Relaxed structures: PdCoO2

In PdCoO2, one Pd atom in 7 was replaced by Ga or Sb. All runs used one cell of 28 atoms, in which the atoms and the lattice relaxed.

Ga substituting for Pd in PdCoO2 (R-3m), 1 in 7, relaxed in r2SCAN (our DFT code):
{"group": "R-3", "cell": {"a": 7.451, "c": 17.846}, "sites": [["Co", "3a", 0, 0, 0], ["Co", "18f", 0.0474, 0.2383, 0.6672], ["Ga", "3b", 0, 0, 0.5], ["O", "6c", 0, 0, 0.3876], ["O", "18f", 0.0481, 0.2396, 0.2791], ["O", "18f", 0.0487, 0.2393, 0.054], ["Pd", "18f", 0.0509, 0.2444, 0.1666]]}

Ga substituting for Pd in PdCoO2 (R-3m), 1 in 7, relaxed in PBEsol (our DFT code):
{"group": "R-3", "cell": {"a": 7.423, "c": 17.751}, "sites": [["Co", "3a", 0, 0, 0], ["Co", "18f", 0.0474, 0.2383, 0.6675], ["Ga", "3b", 0, 0, 0.5], ["O", "6c", 0, 0, 0.3863], ["O", "18f", 0.0483, 0.24, 0.2789], ["O", "18f", 0.0491, 0.2394, 0.054], ["Pd", "18f", 0.0508, 0.2437, 0.1665]]}

Ga substituting for Pd in PdCoO2 (R-3m), 1 in 7, relaxed in vdW-DF2 (VASP):
{"group": "R-3", "cell": {"a": 7.746, "c": 18.387}, "sites": [["Co", "3b", 0, 0, 0.5], ["Co", "18f", 0.0474, 0.8091, 0.1674], ["Ga", "3a", 0, 0, 0], ["O", "6c", 0, 0, 0.114], ["O", "18f", 0.0483, 0.8084, 0.7793], ["O", "18f", 0.0489, 0.8096, 0.5535], ["Pd", "18f", 0.051, 0.8068, 0.6665]]}

Ga substituting for Pd in PdCoO2 (R-3m), 1 in 7, relaxed in HSE06 (our DFT code):
{"group": "R-3", "cell": {"a": 7.456, "c": 17.703}, "sites": [["Co", "3b", 0, 0, 0.5], ["Co", "18f", 0.0475, 0.8091, 0.1673], ["Ga", "3a", 0, 0, 0], ["O", "6c", 0, 0, 0.1125], ["O", "18f", 0.0481, 0.8085, 0.779], ["O", "18f", 0.0489, 0.8096, 0.554], ["Pd", "18f", 0.051, 0.8068, 0.6666]]}

Sb substituting for Pd in PdCoO2 (R-3m), 1 in 7, relaxed in r2SCAN (our DFT code):
{"group": "R-3", "cell": {"a": 7.482, "c": 18.058}, "sites": [["Co", "3a", 0, 0, 0], ["Co", "18f", 0.0473, 0.2396, 0.6685], ["O", "6c", 0, 0, 0.3828], ["O", "18f", 0.0477, 0.2399, 0.2788], ["O", "18f", 0.0502, 0.2389, 0.0535], ["Pd", "18f", 0.0502, 0.2411, 0.1663], ["Sb", "3b", 0, 0, 0.5]]}

Sb substituting for Pd in PdCoO2 (R-3m), 1 in 7, relaxed in PBEsol (our DFT code):
{"group": "R-3", "cell": {"a": 7.453, "c": 17.954}, "sites": [["Co", "3b", 0, 0, 0.5], ["Co", "18f", 0.0472, 0.8075, 0.1686], ["O", "6c", 0, 0, 0.1181], ["O", "18f", 0.0477, 0.8076, 0.7787], ["O", "18f", 0.0504, 0.8115, 0.5535], ["Pd", "18f", 0.05, 0.8089, 0.6663], ["Sb", "3a", 0, 0, 0]]}

Sb substituting for Pd in PdCoO2 (R-3m), 1 in 7, relaxed in vdW-DF2 (VASP):
{"group": "R-3", "cell": {"a": 7.779, "c": 18.59}, "sites": [["Co", "3a", 0, 0, 0], ["Co", "18f", 0.0475, 0.2394, 0.6685], ["O", "6c", 0, 0, 0.382], ["O", "18f", 0.0479, 0.2403, 0.2791], ["O", "18f", 0.0497, 0.2389, 0.0531], ["Pd", "18f", 0.0492, 0.2409, 0.1663], ["Sb", "3b", 0, 0, 0.5]]}

Sb substituting for Pd in PdCoO2 (R-3m), 1 in 7, relaxed in HSE06 (our DFT code):
{"group": "R-3", "cell": {"a": 7.487, "c": 17.895}, "sites": [["Co", "3a", 0, 0, 0], ["Co", "18f", 0.0474, 0.2396, 0.6687], ["O", "6c", 0, 0, 0.382], ["O", "18f", 0.048, 0.2402, 0.2786], ["O", "18f", 0.0508, 0.239, 0.0536], ["Pd", "18f", 0.0509, 0.2407, 0.1663], ["Sb", "3b", 0, 0, 0.5]]}
